BaPbTe2 (P4/mmm)

BaPbTe2 was built from BaSrTe2 (P4/mmm) by replacing Sr by Pb.

VASP relaxed the cell in r2SCAN, with PBE PAW potentials (Te, Ba_sv_GW, Pb_d), a 520 eV cutoff, Gaussian smearing of 0.02 eV. A copy was also relaxed with the hybrid HSE06 (VASP), PBEsol (VASP) and the machine-learned potential PET-OMAD-S.

Computing times, on virtual CPUs of a shared Intel Xeon server
Method | k-points | One run
r2SCAN (VASP) | 6×6×4 | not given
r2SCAN (GPAW) | 6×6×4 | 2.1 min on 2 CPUs
PBEsol (VASP) | 6×6×4 | not given
TASK (GPAW) | 6×6×4 | 65 s on 2 CPUs
SCAN (VASP) | 6×6×4 | not given
TPSSh (VASP) | 4×4×3 | not given
HSE06 (VASP) | 4×4×3 | not given
PET-OMAD-S | n/a | under 1 s on 1 CPU
One run is the wall time to compute the 4-atom cell from scratch, at fixed geometry with those k-points, plus any analysis of its bands, orbitals and charges, which differs between methods. Semilocal runs correct the energies, forces and stresses of TPSSh (VASP) and HSE06 (VASP) for a coarse k-mesh, and a single run's time leaves them out.

A machine-learned potential finds that this structure, once disturbed, distorts and gains at least 15 meV per atom. Spin-orbit coupling is left out of the properties listed below, though the crystal holds Pb and Te. The HSE06 k-mesh is coarse, which can put its gap about 0.05 eV off.

Property | Method and value
Band gap (eV) | r2SCAN gives 1.44, HSE06 gives 1.63, PBEsol gives 1.03
Formation energy (eV/atom) | r2SCAN gives −1.264, HSE06 gives −1.214, PBEsol gives −1.031, PET-OMAD-S gives −1.023
Volume per atom (Å³) | r2SCAN gives 39.72, HSE06 gives 39.27, PBEsol gives 37.88, PET-OMAD-S gives 37.99
Bulk modulus (GPa) | r2SCAN gives 35, PBEsol gives 37, PET-OMAD-S gives 37
Harmonic-mean electron mass (m_e) | r2SCAN gives 0.168, HSE06 gives 0.160, PBEsol gives 0.142
Shear modulus (GPa) | r2SCAN gives 19, PBEsol gives 18, PET-OMAD-S gives 17

In r2SCAN the gap is indirect; the valence edge is mainly Te p; the conduction edge is mainly Pb p and Te s. TASK in the program GPAW disagrees on the band gap, giving 2.06 eV.

At 0 K, PBEsol finds it unstable, with imaginary vibration at the zone centre (down to 41i cm⁻¹).

The crystal is tetragonal (P4/mmm). Its primitive cell in fractional coordinates:
a, b, c = 4.821, 4.821, 6.838 Å; α, β, γ = 90°, 90°, 90°
Pb 0.5 0.5 0.5
Te 0 0 0.5
Te 0.5 0.5 0
Ba 0 0 0

Ba has 6 Te at 3.41 to 3.42 Å.